Relaxed structures: GaPO4

In GaPO4, a fraction x of the P atoms was replaced by As. Every composition used one cell of 18 atoms with 3 of these sites, and the atoms and the lattice relaxed.

GaPO4 (P3121), relaxed in r2SCAN (our DFT code):
{"group": "P3_121", "cell": {"a": 4.905, "c": 11.083}, "sites": [["Ga", "3b", 0, 0.4563, "1/6"], ["O", "6c", 0.0889, 0.681, 0.7745], ["O", "6c", 0.1345, 0.7261, 0.295], ["P", "3a", 0, 0.4561, "2/3"]]}

Ga3AsP2O12 (C2), relaxed in LDA (VASP):
{"group": "C2", "cell": {"a": 8.473, "b": 4.808, "c": 11.08, "beta": 90.25}, "sites": [["As", "2a", 0, 0.442, 0], ["Ga", "2b", 0, 0.4508, 0.5], ["Ga", "4c", 0.2245, 0.7769, 0.1712], ["O", "4c", 0.0338, 0.6433, 0.1232], ["O", "4c", 0.0654, 0.6631, 0.6263], ["O", "4c", 0.1524, 0.2306, 0.9623], ["O", "4c", 0.1592, 0.2413, 0.4417], ["O", "4c", 0.2045, 0.0873, 0.697], ["O", "4c", 0.2074, 0.1317, 0.2232], ["P", "4c", 0.2264, 0.7795, 0.6642]]}

GaAsO4 (P3121), relaxed in LDA (VASP):
{"group": "P3_121", "cell": {"a": 4.891, "c": 11.336}, "sites": [["As", "3a", 0, 0.441, "2/3"], ["Ga", "3b", 0, 0.4443, "1/6"], ["O", "6c", 0.0653, 0.6726, 0.7872], ["O", "6c", 0.0812, 0.6931, 0.2974]]}
